Computed properties of PdAu2Ag (P2/m)

The starting structure is that of PdAu (R-3m), with 1/2 of the Pd replaced by Ag in one ordered arrangement.

Method
We optimised the atoms and lattice with plane-wave PBEsol in VASP, keeping the symmetry. For comparison we relaxed it with the machine-learned potential PET-OMAD-S.

Computing times, on virtual CPUs of a shared server
Method | k-points | One run
PBEsol (VASP) | 8×12×8 | 2.5 min on 1 CPU
PET-OMAD-S | n/a | under 1 s on 1 CPU
One run is the wall time to compute the 4-atom cell from scratch, at fixed geometry with those k-points, plus any analysis of its bands, orbitals and charges, which differs between methods.

The density of states is a broadened average over interpolated bands, and can be 20% or more from the value at the Fermi level itself.

Structure
The crystal is monoclinic (P2/m). Its primitive cell in extended XYZ format, in Å:
4
Lattice="4.8713 0 0.0539 0 2.8703 0 -1.6014 0 4.6182" pbc="T T T"
Pd 1.635 0 2.336
Ag 2.436 1.435 0.027
Au 0 0 0
Au -0.801 1.435 2.309

Stability
At 0 K, PBEsol finds no imaginary vibration at the zone centre.

Properties
Property | Method and value
Formation energy (eV/atom) | PBEsol gives −0.077, PET-OMAD-S gives −0.071
Bulk modulus (GPa) | PBEsol gives 168, PET-OMAD-S gives 158
Density of states within 0.4 eV of E_F (states/eV per atom) | PBEsol gives 0.34
Shear modulus (GPa) | PBEsol gives 38, PET-OMAD-S gives 39